Relaxed structures: Ni3Zn2O8

One point defect at a time was put into Ni3Zn2O8: Ni-on-Zn antisite (6-fold site); Zn vacancy (4-fold site). The perfect cell has 26 atoms. Its lattice was held, and the atoms relaxed.

Ni3Zn2O8 (P63mc), relaxed in r2SCAN (VASP):
{"group": "P6_3mc", "cell": {"a": 5.674, "c": 9.066}, "sites": [["Ni", "6c", 0.1648, 0.3295, 0.2462], ["O", "2a", 0, 0, 0.3485], ["O", "2b", "1/3", "2/3", 0.1408], ["O", "6c", 0.0379, 0.5189, 0.3638], ["O", "6c", 0.1555, 0.3109, 0.6402], ["Zn", "2b", "1/3", "2/3", 0.5349], ["Zn", "2b", "1/3", "2/3", 0.9187]]}

Ni3Zn2O8 (P63mc), relaxed in PBE (VASP):
{"group": "P6_3mc", "cell": {"a": 5.768, "c": 9.147}, "sites": [["Ni", "6c", 0.1649, 0.3298, 0.2463], ["O", "2a", 0, 0, 0.3475], ["O", "2b", "1/3", "2/3", 0.1411], ["O", "6c", 0.039, 0.5195, 0.3642], ["O", "6c", 0.155, 0.3099, 0.6408], ["Zn", "2b", "1/3", "2/3", 0.5362], ["Zn", "2b", "1/3", "2/3", 0.9147]]}

A neutral Ni-on-Zn antisite (6-fold site) in Ni3Zn2O8 (P63mc), 26-atom cell, spin-polarized, relaxed in r2SCAN (VASP):
{"group": "P3m1", "cell": {"a": 5.674, "c": 9.066}, "sites": [["Ni", "1c", "2/3", "1/3", 0.5339], ["Ni", "3d", 0.0036, 0.5018, 0.2503], ["Ni", "3d", 0.1683, 0.3366, 0.7417], ["O", "1a", 0, 0, 0.6389], ["O", "1b", "1/3", "2/3", 0.3525], ["O", "1b", "1/3", "2/3", 0.8423], ["O", "1c", "2/3", "1/3", 0.1441], ["O", "3d", 0.0171, 0.5086, 0.6324], ["O", "3d", 0.1763, 0.3527, 0.1451], ["O", "3d", 0.2966, 0.1483, 0.8612], ["O", "3d", 0.3748, 0.1874, 0.3705], ["Zn", "1a", 0, 0, 0.0323], ["Zn", "1a", 0, 0, 0.4195], ["Zn", "1c", "2/3", "1/3", 0.9202]]}

A neutral Ni-on-Zn antisite (6-fold site) in Ni3Zn2O8 (P63mc), 26-atom cell, spin-polarized, relaxed in PBE (VASP):
{"group": "P3m1", "cell": {"a": 5.768, "c": 9.147}, "sites": [["Ni", "1c", "2/3", "1/3", 0.536], ["Ni", "3d", 0.0036, 0.5018, 0.2513], ["Ni", "3d", 0.168, 0.3361, 0.7405], ["O", "1a", 0, 0, 0.6387], ["O", "1b", "1/3", "2/3", 0.3526], ["O", "1b", "1/3", "2/3", 0.8389], ["O", "1c", "2/3", "1/3", 0.1457], ["O", "3d", 0.015, 0.5075, 0.6296], ["O", "3d", 0.1763, 0.3526, 0.1469], ["O", "3d", 0.2964, 0.1482, 0.861], ["O", "3d", 0.377, 0.1885, 0.3725], ["Zn", "1a", 0, 0, 0.0325], ["Zn", "1a", 0, 0, 0.4173], ["Zn", "1c", "2/3", "1/3", 0.9196]]}

A neutral Zn vacancy (4-fold site) in Ni3Zn2O8 (P63mc), 26-atom cell, spin-polarized, relaxed in r2SCAN (VASP):
{"group": "P3m1", "cell": {"a": 5.674, "c": 9.066}, "sites": [["Ni", "3d", 0.1662, 0.3324, 0.2445], ["Ni", "3d", 0.3312, 0.1656, 0.7488], ["O", "1a", 0, 0, 0.3466], ["O", "1a", 0, 0, 0.8518], ["O", "1b", "1/3", "2/3", 0.1426], ["O", "1c", "2/3", "1/3", 0.6407], ["O", "3d", 0.038, 0.519, 0.3628], ["O", "3d", 0.1553, 0.3106, 0.6433], ["O", "3d", 0.3093, 0.1546, 0.137], ["O", "3d", 0.521, 0.0419, 0.863], ["Zn", "1b", "1/3", "2/3", 0.5372], ["Zn", "1c", "2/3", "1/3", 0.0366], ["Zn", "1c", "2/3", "1/3", 0.4186]]}

A neutral Zn vacancy (4-fold site) in Ni3Zn2O8 (P63mc), 26-atom cell, spin-polarized, relaxed in PBE (VASP):
{"group": "P3m1", "cell": {"a": 5.768, "c": 9.147}, "sites": [["Ni", "3d", 0.1662, 0.3325, 0.2452], ["Ni", "3d", 0.3328, 0.1664, 0.7493], ["O", "1a", 0, 0, 0.3459], ["O", "1a", 0, 0, 0.8517], ["O", "1b", "1/3", "2/3", 0.1447], ["O", "1c", "2/3", "1/3", 0.6408], ["O", "3d", 0.0393, 0.5197, 0.3638], ["O", "3d", 0.1537, 0.3073, 0.6428], ["O", "3d", 0.3084, 0.1542, 0.1379], ["O", "3d", 0.5202, 0.0404, 0.8606], ["Zn", "1b", "1/3", "2/3", 0.5412], ["Zn", "1c", "2/3", "1/3", 0.034], ["Zn", "1c", "2/3", "1/3", 0.4148]]}
